Relaxed structures: CsRb4I5

Films of CsRb4I5 with (11-20) faces were cut to different thicknesses. Each has the bulk's composition, and bare surfaces. Indices refer to the conventional cell of the ordered crystal (R-3m). On the cubic axes of the simpler crystal in which Rb and Cs aren't told apart, (11-20) is of the type {110}. The in-plane lattice was held at the bulk's, and all atoms relaxed.

CsRb4I5 (R-3m), relaxed in PBEsol:
{"group": "R-3m", "cell": {"a": 5.203, "c": 63.824}, "sites": [["Cs", "3a", 0, 0, 0], ["I", "3b", 0, 0, 0.5], ["I", "6c", 0, 0, 0.1014], ["I", "6c", 0, 0, 0.2972], ["Rb", "6c", 0, 0, 0.1993], ["Rb", "6c", 0, 0, 0.4021]]}

The (11-20) surface of CsRb4I5 (R-3m), 5.2 Å film, relaxed in HSE06:
20
Lattice="21.9436 0.0001 0 -1.287 9.1141 0 0 0 15.6015" pbc="T T F"
I 10.972 0 6.506
I 2.038 1.671 6.499
I 14.78 3.684 6.485
Cs -0.644 4.557 6.502
I 5.877 5.43 6.485
I 18.618 7.443 6.499
Rb 17.348 0.991 6.813
Rb 8.42 2.708 6.761
Rb 12.236 6.406 6.761
Rb 3.309 8.123 6.813
Rb 12.88 1.849 8.84
Rb 3.952 3.566 8.789
Rb 16.704 5.548 8.789
Rb 7.777 7.265 8.84
Cs 0 0 9.099
I 6.52 0.873 9.116
I 19.262 2.886 9.103
I 10.328 4.557 9.096
I 1.395 6.229 9.103
I 14.136 8.241 9.116

The (11-20) surface of CsRb4I5 (R-3m), 5.2 Å film, relaxed in PBEsol:
20
Lattice="21.4856 0.0003 0 -1.2601 8.9233 0 0 0 15.6015" pbc="T T F"
I 10.743 0 6.52
I 1.984 1.645 6.519
I 14.47 3.603 6.502
Cs -0.63 4.462 6.509
I 5.756 5.32 6.502
I 18.241 7.279 6.519
Rb 16.987 0.966 6.805
Rb 8.246 2.654 6.753
Rb 11.98 6.27 6.753
Rb 3.238 7.957 6.805
Rb 12.61 1.808 8.848
Rb 3.869 3.496 8.796
Rb 16.357 5.428 8.796
Rb 7.616 7.115 8.848
Cs 0 0 9.093
I 6.386 0.859 9.1
I 18.871 2.817 9.082
I 10.113 4.462 9.081
I 1.354 6.107 9.082
I 13.84 8.065 9.1

The (11-20) surface of CsRb4I5 (R-3m), 5.2 Å film, relaxed in r2SCAN:
20
Lattice="21.8366 0.0039 0 -1.2792 9.0586 0 0 0 15.6015" pbc="T T F"
I 10.918 0.002 6.515
I 2.029 1.662 6.506
I 14.705 3.664 6.494
Cs -0.64 4.529 6.456
I 5.852 5.399 6.494
I 18.529 7.4 6.506
Rb 8.381 2.693 6.721
Rb 12.177 6.369 6.721
Rb 17.261 0.99 6.776
Rb 3.297 8.073 6.776
Rb 3.936 3.543 8.826
Rb 16.621 5.519 8.826
Rb 12.816 1.84 8.88
Rb 7.741 7.222 8.88
Cs 0 0 9.145
I 6.492 0.87 9.108
I 19.168 2.871 9.095
I 10.279 4.531 9.086
I 1.389 6.191 9.095
I 14.066 8.193 9.108

The (11-20) surface of CsRb4I5 (R-3m), 7.8 Å film, relaxed in HSE06:
30
Lattice="21.9436 0.0001 0 -1.287 9.1141 0 0 0 18.2031" pbc="T T F"
I 2.13 1.755 6.435
Cs -0.644 4.557 6.394
I 18.527 7.36 6.435
I 10.972 0 6.514
I 14.778 3.682 6.531
I 5.878 5.432 6.531
Rb 17.308 0.974 6.637
Rb 8.423 2.72 6.614
Rb 12.233 6.394 6.614
Rb 3.349 8.141 6.637
Cs 0 0 9.102
I 6.528 0.884 9.102
Rb 12.868 1.837 9.102
I 19.27 2.814 9.102
Rb 3.951 3.587 9.102
I 10.328 4.557 9.102
Rb 16.706 5.528 9.102
I 1.386 6.3 9.102
Rb 7.788 7.277 9.102
I 14.128 8.23 9.102
Rb 17.308 0.974 11.566
Rb 8.423 2.72 11.589
Rb 12.233 6.394 11.589
Rb 3.349 8.141 11.566
I 10.972 0 11.689
I 14.778 3.682 11.672
I 5.878 5.432 11.672
I 2.13 1.755 11.768
Cs -0.644 4.557 11.809
I 18.527 7.36 11.768

The (11-20) surface of CsRb4I5 (R-3m), 7.8 Å film, relaxed in PBEsol:
30
Lattice="21.4856 0.0003 0 -1.2601 8.9233 0 0 0 18.2031" pbc="T T F"
Cs -0.63 4.462 6.443
I 2.078 1.734 6.488
I 18.148 7.19 6.488
I 10.743 0 6.557
Rb 8.249 2.666 6.645
I 14.47 3.6 6.577
I 5.756 5.324 6.577
Rb 11.977 6.257 6.645
Rb 16.953 0.948 6.67
Rb 3.273 7.976 6.67
Cs 0 0 9.102
I 6.391 0.871 9.102
Rb 12.6 1.795 9.102
I 18.873 2.753 9.102
Rb 3.87 3.519 9.102
I 10.113 4.462 9.102
Rb 16.355 5.404 9.102
I 1.353 6.171 9.102
Rb 7.626 7.129 9.102
I 13.834 8.052 9.102
Rb 16.953 0.948 11.533
Rb 3.273 7.976 11.533
I 10.743 0 11.646
Rb 8.249 2.666 11.558
I 14.47 3.6 11.627
I 5.756 5.324 11.627
Rb 11.977 6.257 11.558
I 2.078 1.734 11.716
I 18.148 7.19 11.716
Cs -0.63 4.462 11.76

The (11-20) surface of CsRb4I5 (R-3m), 7.8 Å film, relaxed in r2SCAN:
30
Lattice="21.8366 0.0039 0 -1.2792 9.0586 0 0 0 18.2031" pbc="T T F"
I 2.128 1.752 6.441
Cs -0.64 4.529 6.374
I 18.43 7.311 6.441
I 10.918 0.002 6.523
I 14.703 3.662 6.541
I 5.855 5.401 6.541
Rb 17.22 0.971 6.627
Rb 8.386 2.706 6.602
Rb 12.172 6.356 6.602
Rb 3.338 8.092 6.627
Cs 0 0 9.102
I 6.5 0.882 9.102
Rb 12.804 1.827 9.102
I 19.17 2.803 9.102
Rb 3.937 3.567 9.102
I 10.279 4.531 9.102
Rb 16.62 5.496 9.102
I 1.388 6.26 9.102
Rb 7.753 7.235 9.102
I 14.058 8.18 9.102
Rb 17.22 0.971 11.576
Rb 8.386 2.706 11.601
Rb 12.172 6.356 11.601
Rb 3.338 8.092 11.576
I 10.918 0.002 11.68
I 14.703 3.662 11.662
I 5.855 5.401 11.662
I 2.128 1.752 11.762
Cs -0.64 4.529 11.829
I 18.43 7.311 11.762

The (11-20) surface of CsRb4I5 (R-3m), 10.4 Å film, relaxed in HSE06:
40
Lattice="21.9436 0.0001 0 -1.287 9.1141 0 0 0 20.8046" pbc="T T F"
I 2.135 1.766 6.369
Cs -0.644 4.557 6.378
I 18.521 7.349 6.369
I 10.972 0 6.482
I 14.767 3.684 6.483
I 5.89 5.431 6.483
Rb 17.28 0.949 6.644
Rb 3.376 8.166 6.644
Rb 8.424 2.717 6.675
Rb 12.233 6.397 6.675
Cs 0 0 8.935
Rb 12.877 1.837 8.97
I 19.245 2.79 9.022
Rb 3.946 3.592 8.951
Rb 16.711 5.522 8.951
I 1.412 6.324 9.022
Rb 7.78 7.278 8.97
I 6.513 0.884 9.119
I 10.328 4.557 9.11
I 14.144 8.23 9.119
I 10.972 0 11.695
I 14.787 3.673 11.685
I 5.869 5.441 11.685
I 2.055 1.767 11.783
Rb 8.423 2.721 11.835
Rb 12.233 6.394 11.835
I 18.601 7.347 11.783
Rb 17.354 0.965 11.854
Cs -0.644 4.557 11.869
Rb 3.302 8.149 11.854
Rb 12.876 1.84 14.13
Rb 7.78 7.274 14.13
Rb 4.02 3.608 14.161
Rb 16.637 5.506 14.161
I 6.533 0.874 14.321
I 10.328 4.557 14.323
I 14.123 8.241 14.321
Cs 0 0 14.427
I 19.165 2.792 14.436
I 1.492 6.323 14.436

The (11-20) surface of CsRb4I5 (R-3m), 10.4 Å film, relaxed in PBEsol:
40
Lattice="21.4856 0.0003 0 -1.2601 8.9233 0 0 0 20.8046" pbc="T T F"
I 2.084 1.741 6.447
I 18.142 7.182 6.447
Cs -0.63 4.462 6.461
I 10.743 0 6.552
I 14.464 3.608 6.558
I 5.761 5.316 6.558
Rb 16.924 0.924 6.698
Rb 8.247 2.66 6.733
Rb 11.979 6.263 6.733
Rb 3.302 7.999 6.698
Cs 0 0 8.973
Rb 12.609 1.798 9.009
Rb 3.861 3.518 8.999
Rb 16.365 5.406 8.999
Rb 7.616 7.126 9.009
I 18.845 2.727 9.059
I 10.113 4.462 9.145
I 1.381 6.196 9.059
I 6.375 0.866 9.154
I 13.851 8.058 9.154
I 10.743 0 11.659
I 2.011 1.735 11.745
I 14.481 3.596 11.651
I 5.744 5.327 11.651
I 18.215 7.189 11.745
Rb 16.995 0.944 11.806
Rb 8.246 2.664 11.795
Cs -0.63 4.462 11.831
Rb 11.979 6.259 11.795
Rb 3.231 7.979 11.806
Rb 12.609 1.801 14.072
Rb 3.932 3.538 14.107
Rb 16.294 5.386 14.107
Rb 7.617 7.122 14.072
I 6.391 0.854 14.247
I 13.834 8.069 14.247
Cs 0 0 14.344
I 10.113 4.462 14.253
I 18.772 2.72 14.357
I 1.454 6.203 14.357

The (11-20) surface of CsRb4I5 (R-3m), 10.4 Å film, relaxed in r2SCAN:
40
Lattice="21.8366 0.0039 0 -1.2792 9.0586 0 0 0 20.8046" pbc="T T F"
I 2.136 1.763 6.387
Cs -0.64 4.529 6.367
I 18.421 7.299 6.387
I 10.918 0.002 6.504
I 14.692 3.665 6.508
I 5.865 5.398 6.508
Rb 17.187 0.943 6.631
Rb 3.371 8.119 6.631
Rb 8.385 2.702 6.666
Rb 12.172 6.361 6.666
Cs 0 0 8.961
Rb 12.812 1.827 9.002
I 19.139 2.773 9.035
Rb 3.933 3.57 8.987
Rb 16.625 5.493 8.987
I 1.419 6.289 9.035
Rb 7.745 7.235 9.002
I 6.485 0.879 9.133
I 10.279 4.531 9.123
I 14.073 8.183 9.133
I 10.918 0.002 11.682
I 14.712 3.654 11.671
I 5.845 5.409 11.671
Rb 17.264 0.963 11.817
I 2.058 1.76 11.77
Rb 8.385 2.706 11.802
Cs -0.64 4.529 11.844
Rb 12.173 6.356 11.802
I 18.499 7.302 11.77
Rb 3.293 8.099 11.817
Rb 12.812 1.832 14.139
Rb 7.746 7.231 14.139
Rb 4.01 3.59 14.174
Rb 16.547 5.473 14.174
I 6.505 0.868 14.296
I 10.279 4.531 14.301
I 14.053 8.194 14.296
Cs 0 0 14.438
I 19.061 2.77 14.418
I 1.496 6.292 14.418
